Relaxed structures: CaO

In CaO, every Ca atom was replaced by Ge, Cd or Sn. Each began in the structure of CaO, and the atoms and the lattice relaxed within its symmetry.

CaO (Fm-3m), relaxed in vdW-DF-cx (Quantum ESPRESSO):
{"group": "Fm-3m", "cell": {"a": 4.781}, "sites": [["Ca", "4a", 0, 0, 0], ["O", "4b", 0, 0, 0.5]]}

GeO (Fm-3m), unstable to distortion according to a learned potential, relaxed in vdW-DF-cx (Quantum ESPRESSO):
{"group": "Fm-3m", "cell": {"a": 4.711}, "sites": [["Ge", "4a", 0, 0, 0], ["O", "4b", 0, 0, 0.5]]}

GeO (Fm-3m), unstable to distortion according to a learned potential, relaxed in r2SCAN+rVV10 (VASP):
{"group": "Fm-3m", "cell": {"a": 4.713}, "sites": [["Ge", "4a", 0, 0, 0], ["O", "4b", 0, 0, 0.5]]}

GeO (Fm-3m), unstable to distortion according to a learned potential, relaxed in LDA (CP2K):
{"group": "Fm-3m", "cell": {"a": 4.657}, "sites": [["Ge", "4b", 0, 0, 0.5], ["O", "4a", 0, 0, 0]]}

CdO (Fm-3m), relaxed in vdW-DF-cx (Quantum ESPRESSO):
{"group": "Fm-3m", "cell": {"a": 4.708}, "sites": [["Cd", "4b", 0, 0, 0.5], ["O", "4a", 0, 0, 0]]}

SnO (Fm-3m), unstable to distortion according to a learned potential, relaxed in r2SCAN (our DFT code):
{"group": "Fm-3m", "cell": {"a": 5.076}, "sites": [["O", "4a", 0, 0, 0], ["Sn", "4b", 0, 0, 0.5]]}

SnO (Fm-3m), unstable to distortion according to a learned potential, relaxed in vdW-DF-cx (Quantum ESPRESSO):
{"group": "Fm-3m", "cell": {"a": 5.057}, "sites": [["O", "4a", 0, 0, 0], ["Sn", "4b", 0, 0, 0.5]]}

SnO (Fm-3m), unstable to distortion according to a learned potential, relaxed in LDA (CP2K):
{"group": "Fm-3m", "cell": {"a": 5.004}, "sites": [["O", "4a", 0, 0, 0], ["Sn", "4b", 0, 0, 0.5]]}

CdO (Fm-3m), held on the lattice of CaO, relaxed in r2SCAN (our DFT code):
{"group": "Fm-3m", "cell": {"a": 4.795}, "sites": [["Cd", "4a", 0, 0, 0], ["O", "4b", 0, 0, 0.5]]}

CdO (Fm-3m), held on the lattice of CaO, relaxed in PBEsol (VASP):
{"group": "Fm-3m", "cell": {"a": 4.776}, "sites": [["Cd", "4a", 0, 0, 0], ["O", "4b", 0, 0, 0.5]]}

CdO (Fm-3m), held on the lattice of CaO, relaxed in vdW-DF-cx (Quantum ESPRESSO):
{"group": "Fm-3m", "cell": {"a": 4.781}, "sites": [["Cd", "4a", 0, 0, 0], ["O", "4b", 0, 0, 0.5]]}

CdO (Fm-3m), held on the lattice of CaO, relaxed in r2SCAN+rVV10 (VASP):
{"group": "Fm-3m", "cell": {"a": 4.795}, "sites": [["Cd", "4a", 0, 0, 0], ["O", "4b", 0, 0, 0.5]]}

CdO (Fm-3m), held on the lattice of CaO, relaxed in LDA (CP2K):
{"group": "Fm-3m", "cell": {"a": 4.732}, "sites": [["Cd", "4b", 0, 0, 0.5], ["O", "4a", 0, 0, 0]]}
